Crystal record: Ge2NiCl6 (P-3)

Ge2NiCl6 was built from Sn2NiF6 (P-3) by replacing Sn by Ge, then replacing F by Cl.

The geometry is from rVV10 (our DFT code, 420 eV cutoff) under symmetry constraints. Single-point runs followed with the hybrid HSE06 (VASP) and r2SCAN+SOC (VASP).

Computing times, on virtual CPUs of a shared AMD EPYC server
Method | k-points | One run
rVV10 (our DFT code) | 4×4×5 | 37 s on 1 CPU
r2SCAN+SOC (VASP) | 4×4×5 | not given
MS1 (VASP) | 4×4×5 | not given
r2SCAN+rVV10 (VASP) | 4×4×5 | not given
HSEsol (our DFT code) | 2×2×3 | 54 s on 1 CPU
HSE06 (VASP) | 2×2×3 | not given
PBEsol+DMFT (w2dynamics) | 6×6×6 | not given
One run is the wall time to compute the 9-atom cell from scratch, at fixed geometry with those k-points, plus any analysis of its bands, orbitals and charges, which differs between methods. DMFT's k-points and times are for primitive cells, which can have fewer atoms, and one run covers its bands and all the iterations of its loop.

Bulk Ge2NiCl6 was computed with parallel spins. At its relaxed geometry under rVV10, the lower of two antiparallel starts ends within 15 meV per magnetic atom, so the true order is left open. The geometry comes from the rVV10 functional, which tends to make lattice constants too large, by up to about 3%.

Property | rVV10 | HSE06 | r2SCAN+SOC
Band gap (eV) | 1.05 | 3.41 | 1.86
Formation energy (eV/atom) | −0.943 | n/a | n/a
Spin moment per atom (μB) | 0.22 | 0.22 | 0.22
Volume per atom (Å³) | 24.20 | n/a | n/a

In rVV10 the valence edge is mainly Cl p and Ni d; the conduction edge is mainly Ni d. Local-orbital LDA in the program CP2K disagrees on the volume per atom, giving 21.80 Å³. LDA in the program VASP disagrees on the volume per atom, giving 21.96 Å³. The Bethe-Salpeter method HSE06+BSE in the program VASP has no result, as its attraction between an electron and a hole came out nearly as large as the gap, or larger. Dynamical mean-field theory (PBEsol+DMFT in w2dynamics; U = 8.9 eV and J = 0.93 eV on Ni d; a static U of 4 eV on Cl p) describes the paramagnet at 600 K. Such results depend on U and J, and a gap is typically 0.6 eV off. The paramagnet is an insulator, whose states are 7% Ni d just below the gap and 1% just above. It has a gap of about 4.0 eV and unscreened d moments of up to 1.9 μB.

At 0 K, rVV10 finds no imaginary vibration at the zone centre.

data_Ge2NiCl6
_symmetry_space_group_name_H-M 'P-3'
_symmetry_Int_Tables_number 147
_cell_length_a 6.673
_cell_length_b 6.673
_cell_length_c 5.647
_cell_angle_alpha 90
_cell_angle_beta 90
_cell_angle_gamma 120
loop_
_atom_site_label
_atom_site_fract_x
_atom_site_fract_y
_atom_site_fract_z
Cl1 0.2582 0.3336 0.243
Ni1 0 0 0
Ge1 0.6667 0.3333 0.0226